Relaxed structures: Sn2CGe

The amount of N in Sn2CGe was varied, by putting it in place of one C atom in cells of 32 and 16 atoms. In each cell the atoms and the lattice relaxed.

N substituting for C in Sn2CGe (P-4m2), 12.5% N, relaxed in PBE (VASP):
{"group": "I-42m", "cell": {"a": 11.265, "c": 11.415}, "sites": [["C", "2b", 0, 0, 0.5], ["C", "4c", 0, 0.5, 0], ["C", "8i", 0.2475, 0.2475, 0.5009], ["Ge", "16j", 0.0006, 0.249, 0.2479], ["N", "2a", 0, 0, 0], ["Sn", "8i", 0.1237, 0.1237, 0.3956], ["Sn", "8i", 0.1276, 0.1276, 0.8992], ["Sn", "16j", 0.1239, 0.3738, 0.6044]]}

N substituting for C in Sn2CGe (P-4m2), 25% N, relaxed in PBE (VASP):
{"group": "I-4m2", "cell": {"a": 7.993, "c": 11.356}, "sites": [["C", "2b", 0, 0, 0.5], ["C", "4f", 0, 0.5, 0.0038], ["Ge", "8h", 0.248, 0.252, 0.75], ["N", "2a", 0, 0, 0], ["Sn", "8i", 0, 0.2481, 0.3942], ["Sn", "8i", 0, 0.2545, 0.8994]]}
